Relaxed structures: RuGe

A uniaxial stress strained RuGe along [111]. Positive strain is tensile. The atoms and the rest of the lattice relaxed, so that the only stress is the imposed one.

RuGe (P213), relaxed in BEEF-vdW (VASP):
{"group": "P2_13", "cell": {"a": 4.901}, "sites": [["Ge", "4a", 0.1631, 0.8369, 0.3369], ["Ru", "4a", 0.129, 0.629, 0.871]]}

RuGe (P213), relaxed in HSE12s (VASP):
{"group": "P2_13", "cell": {"a": 4.811}, "sites": [["Ge", "4a", 0.1631, 0.8369, 0.3369], ["Ru", "4a", 0.1287, 0.6287, 0.8713]]}

RuGe (P213), -1% uniaxial strain along [111], relaxed in r2SCAN (VASP):
{"group": "R3", "cell": {"a": 6.884, "c": 8.328}, "sites": [["Ge", "3a", 0, 0, 0.6638], ["Ge", "9b", 0.0517, 0.7756, 0.1126], ["Ru", "3a", 0, 0, 0.3712], ["Ru", "9b", 0.0853, 0.4149, 0.5424]]}

RuGe (P213), -1% uniaxial strain along [111], relaxed in PBEsol (Quantum ESPRESSO):
{"group": "R3", "cell": {"a": 6.845, "c": 8.279}, "sites": [["Ge", "3a", 0, 0, 0.6627], ["Ge", "9b", 0.0503, 0.7748, 0.1129], ["Ru", "3a", 0, 0, 0.369], ["Ru", "9b", 0.0867, 0.4133, 0.5432]]}

RuGe (P213), -1% uniaxial strain along [111], relaxed in BEEF-vdW (VASP):
{"group": "R3", "cell": {"a": 6.948, "c": 8.405}, "sites": [["Ge", "3a", 0, 0, 0.663], ["Ge", "9b", 0.0507, 0.7751, 0.1128], ["Ru", "3a", 0, 0, 0.3698], ["Ru", "9b", 0.0862, 0.4139, 0.5429]]}

RuGe (P213), -1% uniaxial strain along [111], relaxed in HSE12s (VASP):
{"group": "R3", "cell": {"a": 6.82, "c": 8.25}, "sites": [["Ge", "3a", 0, 0, 0.663], ["Ge", "9b", 0.0507, 0.7751, 0.1128], ["Ru", "3a", 0, 0, 0.3701], ["Ru", "9b", 0.0861, 0.4142, 0.5428]]}

RuGe (P213), +1% uniaxial strain along [111], relaxed in r2SCAN (VASP):
{"group": "R3", "cell": {"a": 6.853, "c": 8.496}, "sites": [["Ge", "3a", 0, 0, 0.336], ["Ge", "9b", 0.1096, 0.7186, 0.5552], ["Ru", "3a", 0, 0, 0.6262], ["Ru", "9b", 0.0029, 0.2515, 0.1241]]}

RuGe (P213), +1% uniaxial strain along [111], relaxed in PBEsol (Quantum ESPRESSO):
{"group": "R3", "cell": {"a": 6.811, "c": 8.446}, "sites": [["Ge", "3a", 0, 0, 0.3371], ["Ge", "9b", 0.1089, 0.7172, 0.5548], ["Ru", "3a", 0, 0, 0.6286], ["Ru", "9b", 0.006, 0.253, 0.1233]]}

RuGe (P213), +1% uniaxial strain along [111], relaxed in BEEF-vdW (VASP):
{"group": "R3", "cell": {"a": 6.916, "c": 8.574}, "sites": [["Ge", "3a", 0, 0, 0.3368], ["Ge", "9b", 0.1091, 0.7176, 0.5549], ["Ru", "3a", 0, 0, 0.6278], ["Ru", "9b", 0.0049, 0.2525, 0.1236]]}

RuGe (P213), +1% uniaxial strain along [111], relaxed in HSE12s (VASP):
{"group": "R3", "cell": {"a": 6.789, "c": 8.417}, "sites": [["Ge", "3a", 0, 0, 0.3369], ["Ge", "9b", 0.109, 0.7175, 0.5548], ["Ru", "3a", 0, 0, 0.6276], ["Ru", "9b", 0.0046, 0.2524, 0.1237]]}

RuGe (P213), +2% uniaxial strain along [111], relaxed in r2SCAN (VASP):
{"group": "R3", "cell": {"a": 6.837, "c": 8.581}, "sites": [["Ge", "3a", 0, 0, 0.3359], ["Ge", "9b", 0.11, 0.7187, 0.5557], ["Ru", "3a", 0, 0, 0.6251], ["Ru", "9b", 0.0026, 0.2514, 0.124]]}

RuGe (P213), +2% uniaxial strain along [111], relaxed in PBEsol (Quantum ESPRESSO):
{"group": "R3", "cell": {"a": 6.795, "c": 8.529}, "sites": [["Ge", "3a", 0, 0, 0.337], ["Ge", "9b", 0.1092, 0.7172, 0.5553], ["Ru", "3a", 0, 0, 0.6276], ["Ru", "9b", 0.0057, 0.2529, 0.1232]]}

RuGe (P213), +2% uniaxial strain along [111], relaxed in BEEF-vdW (VASP):
{"group": "R3", "cell": {"a": 6.901, "c": 8.659}, "sites": [["Ge", "3a", 0, 0, 0.3367], ["Ge", "9b", 0.1094, 0.7176, 0.5554], ["Ru", "3a", 0, 0, 0.6267], ["Ru", "9b", 0.0046, 0.2524, 0.1235]]}

RuGe (P213), +2% uniaxial strain along [111], relaxed in HSE12s (VASP):
{"group": "R3", "cell": {"a": 6.775, "c": 8.5}, "sites": [["Ge", "3a", 0, 0, 0.3369], ["Ge", "9b", 0.1093, 0.7176, 0.5553], ["Ru", "3a", 0, 0, 0.6265], ["Ru", "9b", 0.0043, 0.2524, 0.1236]]}

RuGe (P213), +2% uniaxial strain along [111], other dimensions held, relaxed in r2SCAN (VASP):
{"group": "R3", "cell": {"a": 6.869, "c": 8.581}, "sites": [["Ge", "3a", 0, 0, 0.3355], ["Ge", "9b", 0.1102, 0.7193, 0.5557], ["Ru", "3a", 0, 0, 0.6244], ["Ru", "9b", 0.0013, 0.2507, 0.1244]]}

RuGe (P213), +2% uniaxial strain along [111], other dimensions held, relaxed in PBEsol (Quantum ESPRESSO):
{"group": "R3", "cell": {"a": 6.828, "c": 8.529}, "sites": [["Ge", "3a", 0, 0, 0.3367], ["Ge", "9b", 0.1094, 0.7178, 0.5552], ["Ru", "3a", 0, 0, 0.6269], ["Ru", "9b", 0.0044, 0.2522, 0.1236]]}

RuGe (P213), +2% uniaxial strain along [111], other dimensions held, relaxed in BEEF-vdW (VASP):
{"group": "R3", "cell": {"a": 6.932, "c": 8.659}, "sites": [["Ge", "3a", 0, 0, 0.3363], ["Ge", "9b", 0.1096, 0.7182, 0.5553], ["Ru", "3a", 0, 0, 0.6261], ["Ru", "9b", 0.0034, 0.2518, 0.1238]]}

RuGe (P213), +2% uniaxial strain along [111], other dimensions held, relaxed in HSE12s (VASP):
{"group": "R3", "cell": {"a": 6.804, "c": 8.5}, "sites": [["Ge", "3a", 0, 0, 0.3365], ["Ge", "9b", 0.1094, 0.7181, 0.5552], ["Ru", "3a", 0, 0, 0.626], ["Ru", "9b", 0.0033, 0.2518, 0.1239]]}
